Relaxed structures from a DFT study of interstitial Ag in TiO2 (P42/mnm)

They can include metastable forms and reference structures, such as a clean host or a free molecule. Learned potentials proposed many of the starting structures, and made any amorphous part.

A periodic cell (AgO52Ti26, charge +2, atomic moments summing to 0.9 μB), relaxed in r2SCAN:
79
Lattice="9.1927 0 -2.9531 0 4.5963 -8.8593 4.5963 9.1927 0" pbc="T T T"
Ti 6.883 7.06 -10.382
O 10.075 8.391 -10.353
Ti 11.502 11.305 -10.412
O 8.233 10.095 -10.329
O 10.28 12.951 -10.323
O 8.078 5.38 -10.215
Ti 6.542 4.498 -8.852
Ti 9.417 4.63 -8.869
Ag 3.788 5.14 -8.854
O 5.877 6.215 -8.86
O 3.202 7.757 -8.88
O 7.826 7.811 -8.856
Ti 4.607 9.239 -8.904
O 10.571 10.611 -8.858
O 12.442 12.314 -8.861
O 1.32 6.05 -8.836
O 10.462 6.143 -8.832
Ti 9.182 9.225 -8.824
O 5.941 10.591 -8.85
O 7.738 12.326 -8.849
O 8.062 5.378 -7.513
O 0.929 3.766 -7.406
O 5.678 3.757 -7.393
Ti 11.49 6.925 -7.355
Ti 2.239 7.079 -7.369
O 5.506 8.33 -7.367
O 10.097 8.366 -7.37
O 3.68 10.047 -7.388
O 12.875 10.048 -7.365
O 8.252 10.087 -7.372
Ti 6.906 11.486 -7.394
Ti 6.929 7.052 -7.31
Ti 11.527 11.302 -7.308
O 3.521 5.634 -6.949
O 3.233 3.174 -5.916
O 7.812 3.152 -5.896
Ti 4.618 4.594 -5.928
Ti 9.109 4.6 -5.932
O 5.991 6.042 -5.905
O 10.508 6.048 -5.939
O 7.82 7.797 -5.874
O 3.146 7.891 -5.876
Ti 4.638 9.171 -5.887
Ti 9.174 9.183 -5.885
O 5.937 10.635 -5.891
O 10.544 10.62 -5.872
Ti 2.329 2.267 -4.454
O 10.032 3.772 -4.462
Ti 11.479 6.948 -4.469
Ti 6.838 2.322 -4.409
O 5.492 3.732 -4.387
O 0.907 3.772 -4.418
O 3.674 5.534 -4.425
O 8.228 5.501 -4.449
Ti 6.81 6.855 -4.378
O 5.512 8.324 -4.408
O 10.107 8.33 -4.448
O 8.272 10.095 -4.446
O 12.841 10.083 -4.412
O 1.276 1.488 -2.996
O 7.825 3.206 -2.963
O 3.11 3.283 -2.986
Ti 4.499 4.626 -2.989
Ti 9.106 4.695 -2.961
O 10.529 6.028 -2.988
O 12.412 7.739 -2.967
Ti 9.097 0.034 -2.937
O 5.996 1.446 -2.933
O 5.931 6.039 -2.939
O 3.202 7.801 -2.948
O 7.831 7.759 -2.933
Ti 4.636 9.213 -2.898
Ti 9.19 9.17 -2.93
O 3.517 1.033 -1.902
Ti 2.158 2.407 -1.519
O 5.491 3.753 -1.501
O 3.639 5.486 -1.459
Ti 6.89 6.929 -1.452
O 5.489 8.352 -1.434
